Crystal record: NaLiMn2O4 (P2)

The starting structure is that of LiMnO2 (Pmmn), with 1/2 of the Li replaced by Na in one ordered arrangement.

How was it computed?
We optimised the atoms and lattice with plane-wave PBEsol in Quantum ESPRESSO, keeping the symmetry. We then ran the hybrid HSEsol (VASP) on the result.

Computing times, on virtual CPUs of a shared server
Method | k-points | One run
PBEsol (Quantum ESPRESSO) | 5×5×5 | 4.2 min on 8 CPUs
r2SCAN (GPAW) | 5×5×5 | not given
HSEsol (VASP) | 3×3×3 | not given
One run is the wall time to compute the 16-atom cell from scratch, at fixed geometry with those k-points, plus any analysis of its bands, orbitals and charges, which differs between methods.

To within 0.02 Å, the relaxed crystal has the higher symmetry Pmm2. In a test of crystals so near a higher symmetry, about one in twenty had stopped over 1 meV per atom short of its minimum. The HSEsol k-mesh misses a band edge, which was reached by a step of 0.33 eV along the PBEsol bands. The formation energy's elemental references include antiferromagnetic fcc Mn. In PBEsol, the conduction edge lies off the points of symmetry and was only roughly located, which at times puts the electron mass 10% or more off. Bulk NaLiMn2O4 was computed with one antiparallel order, which can lower its symmetry. At its relaxed geometry under PBEsol, the parallel order ends about 210 meV per magnetic atom higher, and no other order was tried.

Where are the atoms?
The crystal is monoclinic (P2). Its 16-atom cell in extended XYZ format, in Å:
16
Lattice="0 2.8181 -4.6694 0 2.8073 4.6696 6.0539 2.8127 0.0001" pbc="T T T"
Li 3.82 4.222 -2.335
Li 3.82 4.216 2.335
O 4.035 7.032 0
O 5.464 5.628 -2.334
O 0.522 1.406 0
O 2.043 2.81 2.335
O 4.035 4.219 0
O 5.464 5.623 2.335
O 0.522 4.219 0
O 2.043 2.815 -2.335
Na 2.298 2.813 0
Na 2.298 5.625 0
Mn 0.753 4.222 -2.335
Mn 5.282 2.813 0
Mn 0.753 4.216 2.335
Mn 5.282 5.625 0

What does the calculation predict?
Property | PBEsol | HSEsol
Band gap (eV) | 1.06 | 3.20
Formation energy (eV/atom) | −1.823 | n/a
Volume per atom (Å³) | 9.94 | n/a
Harmonic-mean electron mass (m_e) | 1.631 | n/a

In PBEsol the gap is indirect; the valence edge is mainly Mn d and O p; the conduction edge is mainly Mn d and O p.

What is known of its stability?
At 0 K, the machine-learned potential SevenNet-0+D3(BJ) finds no imaginary vibration in a supercell of 64 atoms.